Relaxed structures from a DFT study of Na on Te's site in TeO2 (P41212)

They can include metastable forms and reference structures, such as a clean host or a free molecule. Learned potentials proposed many of the starting structures, and made any amorphous part.

A periodic cell (NaO32Te15, charge -3), relaxed in r2SCAN:
48
Lattice="-9.6885 0 0 0 -9.6885 0 -4.8443 -4.8443 7.7035" pbc="T T T"
Na -9.657 -9.645 0.021
Te -9.535 -4.759 0.02
Te -4.682 -4.678 0.005
O -7.878 -1.294 0.427
O -3.033 -1.074 0.521
O -8.107 -6.1 0.56
O -3.088 -5.938 0.56
O -4.2 -8.354 1.353
O -8.982 -3.645 1.436
O -4.135 -3.492 1.36
O -9.022 -8.448 1.788
Te -2.53 -7.153 1.896
Te -7.39 -2.304 1.87
Te -2.501 -2.217 1.917
Te -7.596 -7.301 1.985
O -6.091 -10.322 2.442
O -10.81 -5.596 2.401
O -6.052 -5.44 2.414
O -10.976 -10.337 2.479
O -8.541 -11.445 3.268
O -3.694 -11.427 3.31
O -3.607 -6.57 3.321
O -8.396 -6.49 3.535
Te -4.976 -4.927 3.844
Te -9.766 -9.834 3.865
Te -4.97 -9.816 3.854
Te -9.792 -4.946 3.856
O -11.368 -3.593 4.178
O -6.595 -8.56 4.4
O -11.417 -8.48 4.388
O -6.597 -3.722 4.448
O -5.483 -6.163 5.205
O -5.475 -10.953 5.254
O -10.287 -10.931 5.272
O -10.429 -5.992 5.297
Te -12.162 -12.445 5.72
Te -7.152 -12.239 5.827
Te -11.999 -7.387 5.799
Te -7.066 -7.347 5.778
O -13.336 -4.161 5.926
O -13.225 -9.039 6.335
O -8.366 -8.969 6.337
O -8.505 -4.134 6.261
O -10.969 -12.971 7.143
O -10.812 -7.944 7.158
O -5.939 -7.886 7.186
O -6.162 -12.721 7.288
Te -9.606 -14.376 7.688

A periodic cell (NaO32Te15, charge -1), relaxed in r2SCAN:
48
Lattice="-9.6885 0 0 0 -9.6885 0 -4.8443 -4.8443 7.7035" pbc="T T T"
Te -9.524 -4.792 0.04
Te -4.708 -4.668 0.128
O -7.879 -1.282 0.41
O -3.115 -1.069 0.509
O -8.091 -6.161 0.642
O -3.059 -5.871 0.609
O -4.265 -8.237 1.336
O -8.986 -3.655 1.443
O -4.137 -3.493 1.484
O -9.009 -8.568 1.904
Te -7.417 -2.288 1.86
Te -2.499 -2.192 1.89
Te -7.583 -7.367 2.025
Te -2.571 -7.068 1.962
O -6.07 -10.352 2.442
O -10.962 -10.256 2.379
O -10.759 -5.652 2.416
O -5.91 -5.381 2.486
O -8.582 -11.394 3.259
O -3.589 -11.343 3.349
O -3.582 -6.322 3.436
O -8.337 -6.527 3.559
Te -9.763 -9.773 3.733
Te -4.994 -9.809 3.871
Te -9.733 -4.977 3.861
Te -5.049 -5.079 4.073
O -11.273 -3.529 4.059
O -6.68 -8.645 4.425
O -11.438 -8.425 4.355
O -6.493 -3.769 4.465
O -10.472 -10.919 5.213
O -3.915 -4.185 5.195
O -5.436 -10.986 5.264
O -10.416 -5.968 5.31
O -5.525 -6.302 5.365
Te -11.938 -12.192 5.495
Te -11.974 -7.401 5.84
Te -7.062 -12.242 5.863
Te -7.198 -7.507 5.854
O -8.479 -4.073 6.278
O -13.174 -9.072 6.379
O -8.429 -9.078 6.375
O -11.096 -13.046 6.97
O -6.032 -8.027 7.234
O -10.761 -7.93 7.193
O -6.085 -12.705 7.33
Na -14.47 -4.818 7.647
Te -9.595 -14.327 7.688

A periodic cell (NaO32Te15, charge +1), relaxed in r2SCAN:
48
Lattice="-9.6885 0 0 0 -9.6885 0 -4.8443 -4.8443 7.7035" pbc="T T T"
Na -0.091 -0.086 0.005
Te -9.467 -4.781 0.062
O -7.871 -1.231 0.36
O -3.033 -5.836 0.508
O -3.276 -1.197 0.472
O -8.174 -6.262 0.837
O -4.259 -8.191 1.266
O -8.958 -3.604 1.449
O -4.256 -3.641 1.485
Te -2.657 -2.33 1.837
Te -2.583 -7.037 1.866
Te -7.438 -2.195 1.851
O -1.429 -10.304 2.24
Te -7.465 -7.267 2.262
O -6.105 -10.309 2.421
O -9.045 -8.706 2.449
O -10.736 -5.655 2.376
O -5.989 -5.664 2.576
O -3.705 -11.458 3.325
O -8.615 -11.245 3.293
O -3.545 -6.276 3.404
Te -9.975 -9.863 3.609
O -8.331 -6.472 3.725
Te -4.994 -9.839 3.853
Te -9.786 -4.942 3.852
O -11.317 -3.488 3.98
Te -5.02 -5.13 4.098
O -11.123 -8.389 4.301
O -6.612 -8.55 4.381
O -6.401 -3.771 4.413
O -10.509 -10.834 5.129
O -5.464 -10.951 5.285
O -10.5 -5.893 5.328
O -3.862 -4.201 5.259
Te -12.112 -12.312 5.444
O -5.46 -6.273 5.467
Te -11.883 -7.426 5.837
Te -7.041 -12.282 5.854
Te -7.175 -7.501 5.868
O -8.486 -9.101 6.216
O -8.449 -4.114 6.255
O -13.036 -9.102 6.439
O -11.108 -13.02 6.87
O -6.044 -8.122 7.234
O -10.682 -7.877 7.196
O -6.078 -12.714 7.347
Te -9.625 -14.312 7.642
Te -9.573 -9.573 7.703

A periodic cell (NaO32Te15, atomic moments summing to 0.9 μB), relaxed in r2SCAN:
48
Lattice="-9.6885 0 0 0 -9.6885 0 -4.8443 -4.8443 7.7035" pbc="T T T"
Te -9.514 -4.789 0.039
Na -0.172 -0.159 0.036
Te -4.723 -4.698 0.084
O -7.898 -1.252 0.399
O -3.117 -1.102 0.494
O -3.066 -5.842 0.601
O -8.189 -6.268 0.714
O -4.274 -8.236 1.308
O -8.963 -3.657 1.453
O -4.206 -3.515 1.47
Te -2.587 -7.057 1.941
Te -7.415 -2.256 1.851
Te -2.573 -2.262 1.873
O -9.016 -8.66 2.127
Te -7.555 -7.36 2.115
O -10.983 -10.311 2.341
O -6.088 -10.346 2.429
O -10.781 -5.652 2.419
O -5.965 -5.499 2.493
O -3.624 -11.359 3.335
O -8.568 -11.33 3.282
O -3.604 -6.365 3.426
O -8.352 -6.528 3.613
Te -9.818 -9.801 3.687
Te -4.995 -9.824 3.862
Te -9.76 -4.966 3.857
O -11.241 -3.495 4.05
Te -5.07 -5.097 4.06
O -11.308 -8.412 4.327
O -6.677 -8.611 4.39
O -6.511 -3.776 4.423
O -3.907 -4.163 5.139
O -10.524 -10.88 5.21
O -5.449 -10.972 5.267
O -10.469 -5.946 5.314
O -5.534 -6.276 5.406
Te -11.962 -12.218 5.498
Te -7.199 -7.51 5.849
Te -11.922 -7.397 5.832
Te -7.06 -12.269 5.857
O -8.453 -9.107 6.319
O -8.475 -4.11 6.254
O -13.111 -9.101 6.417
O -11.076 -13.029 6.957
O -6.039 -8.046 7.232
O -10.72 -7.894 7.183
O -6.076 -12.743 7.316
Te -9.597 -14.335 7.672

A periodic cell (NaO32Te15, charge +1), relaxed in r2SCAN:
48
Lattice="-9.6885 0 0 0 -9.6885 0 -4.8443 -4.8443 7.7035" pbc="T T T"
Te -4.703 -4.72 0.009
Te -9.446 -4.778 0.068
O -7.84 -1.248 0.348
O -3.007 -5.835 0.511
O -3.284 -1.199 0.482
O -8.163 -6.266 0.846
O -4.24 -8.182 1.273
O -4.237 -3.653 1.515
O -8.938 -3.604 1.46
Te -2.64 -2.318 1.849
Te -2.562 -7.028 1.876
Te -7.422 -2.197 1.855
O -1.436 -10.288 2.252
Te -7.446 -7.257 2.276
O -6.095 -10.299 2.426
O -10.718 -5.648 2.382
O -9.033 -8.697 2.458
O -5.978 -5.66 2.583
O -3.699 -11.454 3.333
O -8.606 -11.236 3.281
O -3.529 -6.263 3.409
Te -9.963 -9.855 3.607
O -8.317 -6.462 3.74
Te -4.982 -9.83 3.856
Te -9.768 -4.934 3.86
O -11.305 -3.47 3.975
Te -4.998 -5.112 4.095
O -11.1 -8.383 4.312
O -6.593 -8.528 4.384
O -6.379 -3.751 4.41
O -10.473 -10.826 5.135
O -5.455 -10.931 5.295
O -10.488 -5.877 5.335
O -3.846 -4.185 5.269
Te -12.094 -12.293 5.444
O -5.439 -6.251 5.469
Te -7.025 -12.273 5.859
Te -7.146 -7.485 5.88
Te -11.86 -7.424 5.855
O -8.451 -9.087 6.235
O -8.429 -4.107 6.264
O -12.996 -9.103 6.459
O -11.097 -13.01 6.868
O -5.998 -8.11 7.229
O -10.647 -7.865 7.205
O -6.058 -12.704 7.348
Te -9.61 -14.302 7.65
Na -4.824 -4.872 7.625

A periodic cell (NaO32Te15, atomic moments summing to 0.8 μB), relaxed in r2SCAN:
48
Lattice="-9.6885 0 0 0 -9.6885 0 -4.8443 -4.8443 7.7035" pbc="T T T"
Na -9.682 -9.712 0.052
Te -9.468 -4.784 0.076
Te -4.681 -4.687 0.118
O -7.836 -1.244 0.416
O -3.149 -1.117 0.535
O -3.007 -5.84 0.596
O -8.124 -6.243 0.757
O -4.231 -8.197 1.314
O -8.923 -3.636 1.474
O -4.164 -3.558 1.55
Te -2.551 -7.055 1.941
Te -7.378 -2.245 1.879
Te -2.525 -2.242 1.904
O -8.977 -8.639 2.15
Te -7.51 -7.341 2.166
O -10.966 -10.279 2.345
O -10.714 -5.654 2.429
O -6.033 -10.341 2.458
O -5.94 -5.502 2.547
O -8.537 -11.317 3.297
O -3.574 -11.371 3.388
O -3.545 -6.311 3.437
Te -9.806 -9.794 3.714
O -8.314 -6.528 3.669
Te -4.964 -9.814 3.902
Te -9.724 -4.965 3.884
O -11.241 -3.505 4.043
Te -5.01 -5.092 4.09
O -6.634 -8.611 4.434
O -11.266 -8.397 4.363
O -6.426 -3.755 4.458
O -10.502 -10.878 5.19
O -3.859 -4.176 5.198
O -5.412 -10.963 5.31
O -5.462 -6.281 5.425
O -10.43 -5.923 5.356
Te -11.974 -12.234 5.49
Te -7.018 -12.263 5.887
Te -7.145 -7.487 5.886
Te -11.892 -7.402 5.877
O -8.424 -4.106 6.285
O -13.068 -9.09 6.441
O -8.425 -9.064 6.355
O -11.057 -13.034 6.942
O -10.693 -7.889 7.24
O -5.985 -8.055 7.254
O -6.052 -12.712 7.368
Te -9.575 -14.315 7.687

A periodic cell (NaO32Te15, charge -1), relaxed in r2SCAN:
48
Lattice="-9.6885 0 0 0 -9.6885 0 -4.8443 -4.8443 7.7035" pbc="T T T"
Te -9.49 -4.788 0.011
O -7.871 -1.271 0.368
O -3.1 -5.964 0.505
O -3.186 -1.234 0.454
O -8.214 -6.275 0.731
O -4.232 -8.377 1.315
O -4.242 -3.628 1.324
O -8.937 -3.663 1.422
Te -2.668 -2.391 1.841
Te -7.41 -2.251 1.835
Te -2.567 -7.171 1.859
Te -7.374 -7.143 2.202
O -1.453 -10.404 2.311
O -6.147 -10.319 2.432
O -10.829 -5.607 2.385
O -9.017 -8.791 2.522
O -6.085 -5.682 2.488
O -8.619 -11.373 3.239
O -3.8 -11.552 3.272
O -3.594 -6.64 3.345
Te -9.933 -9.93 3.619
O -8.39 -6.457 3.634
Te -4.971 -9.872 3.823
Te -9.834 -4.92 3.83
Te -4.944 -4.96 3.951
O -11.377 -3.517 4.131
O -11.177 -8.459 4.252
O -6.503 -8.456 4.338
O -6.557 -3.759 4.419
O -10.252 -10.787 5.205
O -5.516 -10.943 5.255
O -5.436 -6.13 5.331
O -10.515 -5.942 5.276
Te -12.221 -12.464 5.67
Te -11.917 -7.451 5.731
Te -7.136 -12.3 5.834
Te -7.053 -7.379 5.804
O -3.719 -4.211 5.778
O -8.332 -9.032 6.215
O -8.503 -4.187 6.245
O -13.081 -9.147 6.371
O -11.001 -12.968 7.046
O -10.708 -7.935 7.073
O -5.917 -7.977 7.181
O -6.124 -12.777 7.275
Te -9.645 -14.405 7.647
Te -9.518 -9.592 7.568
Na -4.895 -4.938 7.639

A periodic cell (NaO32Te15, charge -2, atomic moments summing to 0.8 μB), relaxed in r2SCAN:
48
Lattice="-9.6885 0 0 0 -9.6885 0 -4.8443 -4.8443 7.7035" pbc="T T T"
Te -9.569 -4.811 0.043
Te -4.715 -4.679 0.063
O -7.932 -1.349 0.419
O -3.112 -1.057 0.528
O -8.148 -6.155 0.597
O -3.102 -5.914 0.612
O -4.328 -8.28 1.325
O -4.174 -3.488 1.405
O -9.019 -3.695 1.465
O -8.991 -8.552 1.857
Te -2.59 -7.133 1.949
Te -7.445 -2.339 1.873
Te -2.528 -2.212 1.898
Te -7.609 -7.336 2.018
O -10.99 -10.316 2.424
O -10.801 -5.675 2.395
O -6.129 -10.353 2.453
O -6.016 -5.485 2.525
O -8.604 -11.464 3.275
O -3.672 -11.416 3.337
O -3.589 -6.483 3.428
O -8.423 -6.531 3.561
Te -9.817 -9.871 3.844
Te -5.021 -9.823 3.862
Te -9.802 -5.001 3.856
Te -4.988 -4.951 4.002
O -11.414 -3.612 4.081
O -6.63 -8.555 4.401
O -11.465 -8.498 4.387
O -6.56 -3.739 4.509
O -10.46 -11.015 5.22
O -5.503 -10.961 5.269
O -5.508 -6.175 5.335
O -10.476 -6 5.305
Te -12.15 -12.37 5.561
O -3.84 -4.19 5.575
Te -12.031 -7.427 5.825
Te -7.13 -7.4 5.819
Te -7.158 -12.241 5.88
O -8.573 -4.088 6.275
O -13.233 -9.085 6.378
O -8.412 -9.027 6.354
O -11.185 -13.116 7.031
O -10.819 -7.959 7.173
O -6.001 -7.945 7.217
O -6.169 -12.73 7.335
Te -9.662 -14.377 7.695
Na -4.83 -4.859 7.663

A periodic cell (NaO64Te31, charge -3), relaxed in r2SCAN:
96
Lattice="0 9.6885 -7.7035 9.6885 0 -7.7035 -9.6885 0 -7.7035" pbc="T T T"
O -1.27 9.002 -20.732
O 1.156 7.948 -19.825
Te -0.085 9.539 -19.375
O -1.727 5.982 -18.754
O -0.704 8.395 -17.928
O 4.112 8.409 -17.867
Te -2.222 7.167 -17.352
Te 2.53 7.063 -17.323
O 1.294 5.444 -16.753
O -3.519 5.5 -16.798
O 3.686 6.591 -15.909
O -1.106 6.651 -15.933
Te 0.124 4.929 -15.359
Te -4.673 5.019 -15.406
Te 4.964 4.967 -15.405
Na 9.64 9.644 -15.408
O -7.909 8.357 -14.989
O 1.718 8.505 -14.865
O 6.582 8.531 -14.909
O -3.036 8.588 -14.882
O 1.522 3.527 -14.847
O -3.084 3.75 -14.837
O 0.696 6.06 -13.959
O 5.536 6.114 -14.017
O -4.19 6.178 -14.018
O 0.625 1.184 -13.565
Te -2.513 2.532 -13.527
Te -7.392 7.368 -13.545
Te 7.125 7.405 -13.49
Te -2.527 7.47 -13.464
Te 2.062 2.359 -13.428
Te 2.276 7.394 -13.445
O -1.169 4.11 -12.963
O 3.606 4.298 -13.031
O -6.129 9.011 -12.995
O 3.614 9.009 -13.004
O -6.101 4.096 -12.922
O -1.293 8.987 -12.889
O -3.63 3.091 -12.09
O 5.953 3.086 -12.1
O 6.011 7.922 -12.071
O -3.709 7.966 -12.061
O 1.183 7.942 -12.032
O 1.27 3.223 -11.901
Te 4.652 4.753 -11.593
Te -5.016 9.529 -11.567
Te 4.702 9.598 -11.579
Te -4.937 4.649 -11.516
Te -0.095 4.703 -11.531
Te 9.528 4.676 -11.54
Te -0.154 9.605 -11.44
O -6.472 1.27 -11.206
O -1.75 1.181 -11.083
O 3.044 1.153 -11.052
O -6.606 5.953 -11.012
O -1.776 6.005 -11.039
O 3.088 6.059 -11.02
O 4.102 3.588 -10.182
O 4.11 8.519 -10.151
O -5.392 3.602 -10.078
O -0.683 3.612 -10.106
O 9.006 3.563 -10.112
O -0.685 8.411 -10.09
Te -7.333 2.07 -9.679
Te -2.295 2.274 -9.668
Te 2.56 2.308 -9.643
Te 7.366 2.298 -9.564
Te -2.287 7.127 -9.623
Te 2.529 7.175 -9.585
O 6.037 0.64 -9.178
O -3.631 0.698 -9.15
O 1.28 0.652 -9.093
O -3.575 5.542 -9.086
O 1.279 5.527 -9.067
O -6.164 1.522 -8.262
O 3.745 6.606 -8.271
O -1.188 1.717 -8.246
O 3.697 1.755 -8.238
O -1.157 6.584 -8.204
O 8.349 1.784 -8.116
Te -4.758 0.125 -7.747
Te 0.136 0.138 -7.703
Te 4.963 0.132 -7.726
Te 0.13 4.967 -7.68
O -3.093 3.688 -7.2
O 1.754 3.704 -7.163
O -4.244 1.298 -6.357
O 0.643 1.284 -6.313
O 5.527 1.282 -6.342
O 0.634 6.045 -6.229
Te -2.623 2.529 -5.788
Te 2.302 2.561 -5.762
O -1.278 4.115 -5.242
O 1.149 3.046 -4.352
O -1.743 1.152 -3.28
O 1.176 0.636 -1.841

A periodic cell (NaO64Te31, charge -1), relaxed in r2SCAN:
96
Lattice="0 9.6885 -7.7035 9.6885 0 -7.7035 -9.6885 0 -7.7035" pbc="T T T"
O -1.24 9.035 -20.729
O 1.174 7.972 -19.855
Te -0.03 9.562 -19.385
Te 4.667 9.55 -19.27
O -1.673 5.974 -18.755
O -0.658 8.408 -17.933
O 4.148 8.41 -17.87
Te -2.154 7.196 -17.377
Te 2.551 7.077 -17.293
O -3.458 5.481 -16.794
O 1.309 5.478 -16.744
O -1.178 1.779 -15.858
O -1.083 6.704 -15.918
O 3.661 6.626 -15.834
Te -4.612 4.973 -15.437
Te 0.143 4.987 -15.331
Te 4.927 4.962 -15.29
O -7.865 8.364 -15.031
O 6.657 8.545 -14.913
O 1.551 3.592 -14.843
O -3.034 3.728 -14.845
O -3.048 8.644 -14.834
O 1.762 8.582 -14.837
O -4.115 6.15 -14
O 5.555 6.176 -14.012
O 0.702 6.135 -13.93
O 0.657 1.191 -13.558
Te -7.379 7.378 -13.569
Te 2.077 2.397 -13.451
Te -2.498 2.535 -13.49
Te -2.596 7.398 -13.509
Te 7.208 7.417 -13.507
Te 2.296 7.491 -13.422
O 3.69 4.33 -13.055
O -6.034 4.162 -12.988
O -6.092 9.003 -13.014
O 3.715 8.972 -13.034
O -1.157 4.113 -12.949
O -1.099 9.045 -12.902
O -3.631 3.102 -12.066
O 6 3.101 -12.07
O 6.086 7.905 -12.063
O -3.643 7.976 -12.06
O 1.249 8.198 -11.955
O 1.312 3.275 -11.922
Te 4.706 4.787 -11.585
Te 4.83 9.536 -11.608
Te -4.954 4.666 -11.546
Te -0.091 4.711 -11.516
O -6.367 1.287 -11.327
Te -0.205 9.431 -11.317
O -1.713 1.204 -11.065
O 3.067 1.15 -11.064
O -6.57 5.941 -10.971
O -1.853 5.904 -11.024
O 3.098 6.061 -11.024
O 4.147 3.613 -10.189
O 4.179 8.515 -10.173
O -5.561 3.531 -10.141
O -0.616 3.588 -10.088
O 9.09 3.557 -10.136
O -0.721 8.255 -10
Te -7.134 2.255 -9.916
Te -2.244 2.306 -9.657
Te 2.611 2.33 -9.652
Te 7.509 2.282 -9.579
Te -2.417 6.98 -9.592
Te 2.585 7.161 -9.56
O 6.157 0.641 -9.189
O -3.604 0.725 -9.158
O -3.705 5.442 -9.11
O 1.272 5.581 -9.065
O 1.3 0.723 -9.035
O -6.277 1.443 -8.44
O 3.782 1.766 -8.284
O 3.804 6.579 -8.256
O -1.169 1.758 -8.192
O -1.287 6.447 -8.172
Te -4.748 0.148 -7.778
Te 5.048 0.146 -7.758
Te 0.152 0.203 -7.66
Te 0.149 4.949 -7.681
Na -0.035 9.605 -7.677
O 1.798 3.704 -7.208
O -3.095 3.763 -7.156
O -4.301 1.394 -6.432
O 5.576 1.286 -6.348
O 0.645 6.067 -6.253
O 0.686 1.316 -6.218
Te -2.626 2.545 -5.794
Te 2.347 2.541 -5.829
O -1.205 4.073 -5.256
O 1.316 3.105 -4.351
Te -0.12 4.695 -3.854
O -1.591 1.106 -3.339
O 0.98 0.629 -2.505

A periodic cell (NaO64Te31, charge +1), relaxed in r2SCAN:
96
Lattice="0 9.6885 -7.7035 9.6885 0 -7.7035 -9.6885 0 -7.7035" pbc="T T T"
O -1.389 8.976 -20.827
O 1.125 8.112 -19.774
Te -0.222 9.505 -19.496
Te 4.679 9.589 -19.259
O -1.654 6.037 -18.753
O 4.1 8.476 -17.864
O -0.626 8.604 -17.913
Te -2.229 7.123 -17.328
Te 2.571 7.06 -17.284
O -3.488 5.577 -16.813
O 1.425 5.408 -16.643
O -1.02 6.695 -15.971
O -5.904 6.644 -15.925
O 3.757 6.629 -15.878
O -1.178 1.784 -15.828
Te -4.647 5.042 -15.407
Na 9.502 9.503 -15.405
Te 0.173 4.989 -15.289
O -7.906 8.508 -14.985
O -3.046 3.783 -14.888
O 6.515 8.397 -14.937
O 1.793 8.58 -14.886
O -2.993 8.667 -14.841
O 1.469 3.506 -14.64
O 5.448 6.032 -13.968
O -4.112 6.2 -14.001
O 0.706 6.172 -13.91
Te -2.506 2.58 -13.539
Te 7.066 7.277 -13.525
Te -7.408 7.516 -13.544
Te -2.567 7.458 -13.484
Te 2.307 7.525 -13.427
Te 2.257 2.595 -13.191
O 3.706 9.01 -13.064
O -6.027 4.207 -13.013
O -6.111 9.083 -12.993
O 0.66 1.005 -12.896
O -1.155 4.173 -12.929
O 3.564 4.154 -12.948
O -1.087 9.063 -12.9
O -3.631 3.11 -12.099
O 5.964 3.127 -12.117
O 6.003 7.825 -12.061
O -3.654 8.033 -12.061
O 1.266 8.23 -11.96
O 1.307 3.356 -11.763
Te -4.935 4.694 -11.571
Te 4.829 9.532 -11.626
Te -0.156 4.83 -11.484
Te 4.694 4.754 -11.539
O -6.331 1.308 -11.347
Te -0.184 9.466 -11.317
O -1.456 1.268 -11.149
O 3.117 1.307 -11.06
O -6.561 5.966 -10.994
O -1.862 6.004 -11.048
O 3.11 6.059 -11.011
O -5.537 3.565 -10.16
O 4.172 8.535 -10.18
O 9.083 3.58 -10.116
O 4.207 3.664 -10.096
O -0.678 3.708 -10.045
O -0.712 8.301 -9.985
Te -7.093 2.256 -9.919
Te -2.162 2.308 -9.682
Te 7.517 2.28 -9.564
Te 2.585 2.366 -9.579
Te -2.411 7.067 -9.584
Te 2.58 7.184 -9.57
O 6.168 0.63 -9.177
O -3.515 0.706 -9.198
O 1.319 0.738 -9.129
O -3.654 5.446 -9.142
O 1.274 5.636 -9.039
O -6.181 1.469 -8.47
O -1.106 1.794 -8.223
O 3.768 1.79 -8.23
O -1.29 6.516 -8.172
Te -4.698 0.172 -7.821
Te 5.022 0.152 -7.763
Te 0.203 0.203 -7.704
Te -4.758 4.929 -7.704
Te 0.152 5.022 -7.643
O -3.059 3.754 -7.234
O 1.789 3.767 -7.176
O -4.28 1.423 -6.465
O 5.636 1.272 -6.366
O 0.739 1.317 -6.277
O 0.63 6.166 -6.227
Te -2.628 2.571 -5.825
Te 2.365 2.584 -5.827
O -1.214 4.1 -5.245
O 1.305 3.115 -4.346
Te -0.1 4.679 -3.851
O -1.576 1.127 -3.335
O 1.006 0.661 -2.512

A periodic cell (NaO64Te31, charge -2, atomic moments summing to 0.8 μB), relaxed in r2SCAN:
96
Lattice="0 9.6885 -7.7035 9.6885 0 -7.7035 -9.6885 0 -7.7035" pbc="T T T"
O -1.263 9.013 -20.754
O 1.153 7.96 -19.843
Te -0.075 9.547 -19.393
Te 4.652 9.53 -19.279
O -1.719 5.963 -18.753
O -0.707 8.392 -17.953
O 4.115 8.404 -17.873
Te -2.212 7.173 -17.369
Te 2.516 7.069 -17.311
O -3.507 5.489 -16.798
O 1.278 5.474 -16.736
O 3.651 6.616 -15.869
O -1.114 6.693 -15.925
Te -4.656 5.002 -15.412
Te 4.931 4.982 -15.355
Te 0.108 4.97 -15.336
O -7.907 8.356 -15.015
O 6.609 8.536 -14.923
O 1.508 3.57 -14.836
O -3.077 3.731 -14.845
O 1.714 8.545 -14.845
O -3.063 8.652 -14.841
O -4.174 6.169 -14.014
O 5.52 6.156 -14.014
O 0.67 6.11 -13.931
O 0.624 1.182 -13.575
Te -7.404 7.368 -13.564
Te -2.519 2.521 -13.515
Te 7.156 7.416 -13.508
Te -2.557 7.47 -13.47
Te 2.051 2.377 -13.446
Te 2.281 7.439 -13.439
O 3.68 8.966 -13.053
O -6.105 4.108 -12.959
O -1.181 4.107 -12.957
O 3.623 4.303 -13.044
O -6.122 8.997 -13.018
O -1.221 8.941 -12.873
O -3.652 3.081 -12.088
O 5.947 3.075 -12.091
O 6.052 7.925 -12.065
O -3.693 7.978 -12.051
O 1.251 8.073 -11.971
O 1.27 3.229 -11.907
Te 4.653 4.751 -11.587
Te 4.751 9.553 -11.607
Te -4.988 4.615 -11.521
Te -0.111 4.697 -11.522
Te 9.524 4.678 -11.547
Te -0.146 9.553 -11.365
O 3.024 1.135 -11.064
O -1.762 1.179 -11.085
O -6.619 5.933 -10.984
O -1.818 5.965 -11.042
O 3.07 6.037 -11.021
O 4.103 3.575 -10.191
O 4.128 8.493 -10.185
O -5.533 3.496 -10.135
O -0.682 3.591 -10.102
O 9.036 3.564 -10.11
O -0.7 8.356 -10.05
Te -7.302 2.126 -9.843
Te -2.302 2.278 -9.676
Te 2.557 2.305 -9.655
Te 7.421 2.299 -9.563
Te -2.351 7.074 -9.622
Te 2.535 7.157 -9.579
O -3.676 0.709 -9.182
O 6.082 0.65 -9.189
O 1.254 0.674 -9.074
O -3.664 5.509 -9.111
O 1.253 5.545 -9.067
O -6.333 1.392 -8.389
O 3.708 1.739 -8.267
O 3.753 6.589 -8.267
O -1.226 1.714 -8.229
O -1.237 6.524 -8.198
O 8.413 1.788 -8.125
Te -4.782 0.117 -7.773
Te 4.988 0.134 -7.751
Te 0.113 0.153 -7.69
Te 0.113 4.957 -7.682
Na -0.037 9.633 -7.716
O -3.104 3.747 -7.179
O 1.74 3.701 -7.179
O 5.533 1.279 -6.354
O -4.33 1.382 -6.446
O 0.623 1.296 -6.283
O 0.61 6.057 -6.244
Te -2.661 2.534 -5.807
Te 2.297 2.536 -5.803
O -1.265 4.074 -5.241
O 1.199 3.035 -4.347
O 3.202 1.235 -3.6
O -1.657 1.149 -3.295
O 1.042 0.613 -2.154

A periodic cell (NaO64Te31, atomic moments summing to 0.8 μB), relaxed in r2SCAN:
96
Lattice="0 9.6885 -7.7035 9.6885 0 -7.7035 -9.6885 0 -7.7035" pbc="T T T"
O -1.297 8.992 -20.767
O 1.175 8.059 -19.83
Te -0.105 9.559 -19.446
Te 4.655 9.552 -19.273
O -1.671 5.979 -18.767
O 4.093 8.415 -17.889
O -0.711 8.472 -17.947
Te -2.178 7.154 -17.373
Te 2.547 7.036 -17.293
O -3.477 5.508 -16.803
O 1.386 5.379 -16.675
O -1.031 6.674 -15.966
O -1.18 1.754 -15.857
O 3.718 6.608 -15.877
Te 4.933 4.921 -15.36
Te -4.637 4.993 -15.435
Te 0.133 4.953 -15.322
Na 9.501 9.516 -15.31
O -7.9 8.443 -15.019
O -3.057 3.74 -14.856
O 1.747 8.536 -14.866
O 6.598 8.464 -14.918
O -3.024 8.625 -14.857
O 1.425 3.437 -14.734
O 5.5 6.082 -13.997
O -4.135 6.161 -14.004
O 0.701 6.091 -13.921
Te -7.393 7.445 -13.579
Te -2.522 2.538 -13.507
Te 7.136 7.331 -13.51
Te -2.599 7.404 -13.505
Te 2.283 7.471 -13.427
Te 2.12 2.428 -13.3
O 0.606 1.093 -13.249
O -6.042 4.157 -13.009
O 3.571 4.181 -13.002
O -6.095 9.037 -13.034
O 3.678 8.968 -13.046
O -1.181 4.119 -12.927
O -1.117 9.035 -12.912
O -3.65 3.077 -12.074
O 5.97 3.086 -12.107
O 6.03 7.842 -12.068
O -3.66 7.993 -12.068
O 1.217 8.156 -11.969
O 1.284 3.273 -11.827
Te -4.966 4.663 -11.565
Te 4.655 4.723 -11.588
Te 4.816 9.514 -11.629
Te -0.141 4.755 -11.498
O -6.339 1.293 -11.342
Te -0.212 9.425 -11.331
O 3.042 1.186 -11.075
O -1.597 1.25 -11.128
O -6.588 5.927 -10.998
O -1.857 5.947 -11.038
O 3.076 6.04 -11.026
O 4.144 3.594 -10.155
O 4.158 8.51 -10.186
O -5.566 3.541 -10.145
O 9.075 3.546 -10.136
O -0.662 3.645 -10.054
O -0.736 8.273 -9.989
Te -7.117 2.236 -9.921
Te -2.215 2.299 -9.67
Te 2.575 2.321 -9.623
Te 7.506 2.258 -9.58
Te -2.42 7.013 -9.588
Te 2.565 7.159 -9.578
O 6.149 0.608 -9.188
O -3.557 0.691 -9.2
O 1.286 0.686 -9.088
O -3.677 5.417 -9.136
O 1.255 5.595 -9.057
O -6.222 1.444 -8.462
O 3.755 1.737 -8.271
O -1.149 1.752 -8.216
O -1.301 6.477 -8.168
O 3.774 6.599 -8.247
Te -4.721 0.138 -7.818
Te 5.024 0.125 -7.765
Te 0.154 0.167 -7.687
Te 0.141 4.974 -7.661
O -3.078 3.738 -7.204
O 1.774 3.711 -7.197
O -4.279 1.383 -6.467
O 5.582 1.264 -6.364
O 0.7 1.282 -6.254
O 0.638 6.112 -6.248
Te -2.63 2.535 -5.817
Te 2.339 2.537 -5.835
O -1.212 4.071 -5.262
O 1.297 3.092 -4.357
Te -0.116 4.667 -3.86
O -1.598 1.097 -3.35
O 0.996 0.627 -2.563
